Relaxed structures: SbPOCl8

Hydrostatic pressure was applied to SbPOCl8. The atoms and the lattice relaxed at each pressure.

SbPOCl8 (Pnma), relaxed in r2SCAN+D3(BJ) (our DFT code):
{"group": "Pnma", "cell": {"a": 16.292, "b": 7.982, "c": 8.843}, "sites": [["Cl", "4c", 0.0192, 0.75, 0.7838], ["Cl", "4c", 0.035, 0.25, 0.6234], ["Cl", "4c", 0.227, 0.75, 0.7013], ["Cl", "4c", 0.2395, 0.25, 0.5831], ["Cl", "8d", 0.1332, 0.5527, 0.3674], ["Cl", "8d", 0.1377, 0.0431, 0.9393], ["O", "4c", 0.0682, 0.75, 0.1195], ["P", "4c", 0.0756, 0.75, 0.2877], ["Sb", "4c", 0.1443, 0.75, 0.9179]]}

SbPOCl8 (Pnma), relaxed in rVV10 (our DFT code):
{"group": "Pnma", "cell": {"a": 16.22, "b": 7.924, "c": 8.85}, "sites": [["Cl", "4c", 0.0164, 0.75, 0.7781], ["Cl", "4c", 0.0375, 0.25, 0.6154], ["Cl", "4c", 0.2298, 0.75, 0.6944], ["Cl", "4c", 0.2374, 0.25, 0.584], ["Cl", "8d", 0.1339, 0.5487, 0.3699], ["Cl", "8d", 0.1371, 0.0503, 0.9369], ["O", "4c", 0.0643, 0.75, 0.1205], ["P", "4c", 0.0742, 0.75, 0.2901], ["Sb", "4c", 0.1446, 0.75, 0.913]]}

SbPOCl8 (Pnma), relaxed in HSE06+D3(BJ) (our DFT code):
{"group": "Pnma", "cell": {"a": 16.221, "b": 7.975, "c": 8.803}, "sites": [["Cl", "4c", 0.0183, 0.75, 0.7842], ["Cl", "4c", 0.0354, 0.25, 0.6225], ["Cl", "4c", 0.2261, 0.75, 0.7008], ["Cl", "4c", 0.2405, 0.25, 0.5823], ["Cl", "8d", 0.1327, 0.5532, 0.3681], ["Cl", "8d", 0.137, 0.0417, 0.9385], ["O", "4c", 0.068, 0.75, 0.1198], ["P", "4c", 0.0751, 0.75, 0.2883], ["Sb", "4c", 0.1435, 0.75, 0.9172]]}

SbPOCl8 (Pnma), relaxed in rev-vdW-DF2 (CP2K):
{"group": "Pnma", "cell": {"a": 16.33, "b": 7.99, "c": 8.928}, "sites": [["Cl", "4c", 0.017, 0.75, 0.7771], ["Cl", "4c", 0.0356, 0.25, 0.6143], ["Cl", "4c", 0.2309, 0.75, 0.6934], ["Cl", "4c", 0.2377, 0.25, 0.5827], ["Cl", "8d", 0.1342, 0.5512, 0.367], ["Cl", "8d", 0.1369, 0.0495, 0.9363], ["O", "4c", 0.0632, 0.75, 0.1212], ["P", "4c", 0.0743, 0.75, 0.2885], ["Sb", "4c", 0.1454, 0.75, 0.9101]]}

SbPOCl8 (Pnma), at 0.5 GPa, relaxed in r2SCAN+D3(BJ) (our DFT code):
{"group": "Pnma", "cell": {"a": 16.063, "b": 7.88, "c": 8.726}, "sites": [["Cl", "4c", 0.0175, 0.75, 0.7792], ["Cl", "4c", 0.0368, 0.25, 0.6189], ["Cl", "4c", 0.2284, 0.75, 0.6989], ["Cl", "4c", 0.2391, 0.25, 0.5854], ["Cl", "8d", 0.1337, 0.5504, 0.3695], ["Cl", "8d", 0.1369, 0.0465, 0.9383], ["O", "4c", 0.0662, 0.75, 0.1195], ["P", "4c", 0.0748, 0.75, 0.2898], ["Sb", "4c", 0.1436, 0.75, 0.9168]]}

SbPOCl8 (Pnma), at 0.5 GPa, relaxed in rVV10 (our DFT code):
{"group": "Pnma", "cell": {"a": 16.033, "b": 7.848, "c": 8.754}, "sites": [["Cl", "4c", 0.0148, 0.75, 0.7746], ["Cl", "4c", 0.0387, 0.25, 0.6124], ["Cl", "4c", 0.2309, 0.75, 0.6924], ["Cl", "4c", 0.2371, 0.25, 0.5859], ["Cl", "8d", 0.1346, 0.547, 0.3711], ["Cl", "8d", 0.1363, 0.0528, 0.9361], ["O", "4c", 0.0629, 0.75, 0.1202], ["P", "4c", 0.0738, 0.75, 0.2915], ["Sb", "4c", 0.1439, 0.75, 0.9122]]}

SbPOCl8 (Pnma), at 0.5 GPa, relaxed in HSE06+D3(BJ) (our DFT code):
{"group": "Pnma", "cell": {"a": 15.985, "b": 7.866, "c": 8.699}, "sites": [["Cl", "4c", 0.0163, 0.75, 0.7802], ["Cl", "4c", 0.037, 0.25, 0.618], ["Cl", "4c", 0.2273, 0.75, 0.6982], ["Cl", "4c", 0.2399, 0.25, 0.5838], ["Cl", "8d", 0.1336, 0.5507, 0.3694], ["Cl", "8d", 0.1362, 0.0453, 0.9373], ["O", "4c", 0.0661, 0.75, 0.1197], ["P", "4c", 0.0747, 0.75, 0.29], ["Sb", "4c", 0.1427, 0.75, 0.9159]]}

SbPOCl8 (Pnma), at 1 GPa, relaxed in r2SCAN+D3(BJ) (our DFT code):
{"group": "Pnma", "cell": {"a": 15.894, "b": 7.806, "c": 8.639}, "sites": [["Cl", "4c", 0.0163, 0.75, 0.7759], ["Cl", "4c", 0.0382, 0.25, 0.6161], ["Cl", "4c", 0.2296, 0.75, 0.6972], ["Cl", "4c", 0.2388, 0.25, 0.5873], ["Cl", "8d", 0.1342, 0.5487, 0.371], ["Cl", "8d", 0.1362, 0.0489, 0.9377], ["O", "4c", 0.0649, 0.75, 0.1194], ["P", "4c", 0.0744, 0.75, 0.2914], ["Sb", "4c", 0.1432, 0.75, 0.9161]]}

SbPOCl8 (Pnma), at 1 GPa, relaxed in rVV10 (our DFT code):
{"group": "Pnma", "cell": {"a": 15.887, "b": 7.79, "c": 8.677}, "sites": [["Cl", "4c", 0.0136, 0.75, 0.772], ["Cl", "4c", 0.0397, 0.25, 0.6103], ["Cl", "4c", 0.2319, 0.75, 0.6911], ["Cl", "4c", 0.2369, 0.25, 0.5878], ["Cl", "8d", 0.1352, 0.5458, 0.3723], ["Cl", "8d", 0.1357, 0.0546, 0.9356], ["O", "4c", 0.0619, 0.75, 0.1199], ["P", "4c", 0.0736, 0.75, 0.2926], ["Sb", "4c", 0.1435, 0.75, 0.9117]]}

SbPOCl8 (Pnma), at 1 GPa, relaxed in HSE06+D3(BJ) (our DFT code):
{"group": "Pnma", "cell": {"a": 15.817, "b": 7.787, "c": 8.613}, "sites": [["Cl", "4c", 0.0152, 0.75, 0.777], ["Cl", "4c", 0.0382, 0.25, 0.6152], ["Cl", "4c", 0.2285, 0.75, 0.6967], ["Cl", "4c", 0.2395, 0.25, 0.5859], ["Cl", "8d", 0.1341, 0.549, 0.3709], ["Cl", "8d", 0.1357, 0.0479, 0.9368], ["O", "4c", 0.0648, 0.75, 0.1196], ["P", "4c", 0.0743, 0.75, 0.2916], ["Sb", "4c", 0.1424, 0.75, 0.9154]]}

SbPOCl8 (Pnma), at 1.5 GPa, relaxed in r2SCAN+D3(BJ) (our DFT code):
{"group": "Pnma", "cell": {"a": 15.756, "b": 7.747, "c": 8.57}, "sites": [["Cl", "4c", 0.0152, 0.75, 0.7734], ["Cl", "4c", 0.0392, 0.25, 0.614], ["Cl", "4c", 0.2305, 0.75, 0.6959], ["Cl", "4c", 0.2385, 0.25, 0.5889], ["Cl", "8d", 0.1346, 0.5475, 0.3721], ["Cl", "8d", 0.1357, 0.0507, 0.9372], ["O", "4c", 0.0639, 0.75, 0.1192], ["P", "4c", 0.0741, 0.75, 0.2925], ["Sb", "4c", 0.1428, 0.75, 0.9155]]}

SbPOCl8 (Pnma), at 1.5 GPa, relaxed in rVV10 (our DFT code):
{"group": "Pnma", "cell": {"a": 15.767, "b": 7.744, "c": 8.615}, "sites": [["Cl", "4c", 0.0126, 0.75, 0.77], ["Cl", "4c", 0.0405, 0.25, 0.6088], ["Cl", "4c", 0.2327, 0.75, 0.69], ["Cl", "4c", 0.2368, 0.25, 0.5893], ["Cl", "8d", 0.1352, 0.056, 0.9351], ["Cl", "8d", 0.1358, 0.5448, 0.3731], ["O", "4c", 0.0611, 0.75, 0.1197], ["P", "4c", 0.0735, 0.75, 0.2936], ["Sb", "4c", 0.1431, 0.75, 0.9112]]}

SbPOCl8 (Pnma), at 1.5 GPa, relaxed in HSE06+D3(BJ) (our DFT code):
{"group": "Pnma", "cell": {"a": 15.68, "b": 7.724, "c": 8.544}, "sites": [["Cl", "4c", 0.0143, 0.75, 0.7746], ["Cl", "4c", 0.0393, 0.25, 0.6131], ["Cl", "4c", 0.2296, 0.75, 0.6956], ["Cl", "4c", 0.2392, 0.25, 0.5877], ["Cl", "8d", 0.1346, 0.5476, 0.3722], ["Cl", "8d", 0.1353, 0.0499, 0.9364], ["O", "4c", 0.0639, 0.75, 0.1195], ["P", "4c", 0.074, 0.75, 0.2928], ["Sb", "4c", 0.1421, 0.75, 0.9149]]}

SbPOCl8 (Pnma), at 1.5 GPa, relaxed in rev-vdW-DF2 (CP2K):
{"group": "Pnma", "cell": {"a": 15.809, "b": 7.774, "c": 8.65}, "sites": [["Cl", "4c", 0.0128, 0.75, 0.7677], ["Cl", "4c", 0.0398, 0.25, 0.6074], ["Cl", "4c", 0.2342, 0.75, 0.6888], ["Cl", "4c", 0.2371, 0.25, 0.5896], ["Cl", "8d", 0.1347, 0.0565, 0.935], ["Cl", "8d", 0.1357, 0.5467, 0.3712], ["O", "4c", 0.0589, 0.75, 0.1201], ["P", "4c", 0.073, 0.75, 0.2924], ["Sb", "4c", 0.1436, 0.75, 0.9085]]}
